Relaxed structures: AgAu2

Films of AgAu2 with (010) faces were cut to different thicknesses. Each has the bulk's composition, and bare surfaces. The in-plane lattice was held at the bulk's, and all atoms relaxed.

AgAu2 (Immm), relaxed in PBEsol (VASP):
{"group": "Immm", "cell": {"a": 2.854, "b": 4.097, "c": 8.643}, "sites": [["Ag", "2a", 0, 0, 0], ["Au", "4i", 0, 0, 0.3338]]}

The (010) surface of AgAu2 (Immm), 4.1 Å film, relaxed in PBEsol (VASP):
6
Lattice="2.8539 0 0 0 8.6438 0 0 0 15.0482" pbc="T T F"
Ag 1.427 4.322 6.469
Au 1.427 1.401 6.562
Au 1.427 7.242 6.562
Au 0 2.92 8.486
Au 0 5.723 8.486
Ag 0 0 8.579

The (010) surface of AgAu2 (Immm), 6.1 Å film, relaxed in PBEsol (VASP):
9
Lattice="2.8539 0 0 0 8.6438 0 0 0 17.0965" pbc="T T F"
Au 1.427 1.421 6.527
Ag 1.427 4.322 6.548
Au 1.427 7.222 6.527
Ag 0 0 8.548
Au 0 2.881 8.548
Au 0 5.763 8.548
Ag 1.427 4.322 10.548
Au 1.427 1.421 10.569
Au 1.427 7.222 10.569

The (010) surface of AgAu2 (Immm), 8.2 Å film, relaxed in PBEsol (VASP):
12
Lattice="2.8539 0 0 0 8.6438 0 0 0 19.1447" pbc="T T F"
Au 1.427 1.41 6.544
Ag 1.427 4.322 6.545
Au 1.427 7.234 6.544
Au 0 2.878 8.533
Au 0 5.766 8.533
Ag 0 0 8.586
Au 1.427 1.444 10.612
Ag 1.427 4.322 10.559
Au 1.427 7.2 10.612
Ag 0 0 12.6
Au 0 2.912 12.6
Au 0 5.732 12.6

The (010) surface of AgAu2 (Immm), 10.2 Å film, relaxed in PBEsol (VASP):
15
Lattice="2.8539 0 0 0 8.6438 0 0 0 21.1929" pbc="T T F"
Au 1.427 1.416 6.541
Ag 1.427 4.322 6.533
Au 1.427 7.228 6.541
Au 0 2.891 8.535
Au 0 5.753 8.535
Ag 0 0 8.572
Au 1.427 1.448 10.596
Ag 1.427 4.322 10.596
Au 1.427 7.196 10.596
Ag 0 0 12.621
Au 0 2.891 12.658
Au 0 5.753 12.658
Au 1.427 1.416 14.652
Ag 1.427 4.322 14.66
Au 1.427 7.228 14.652
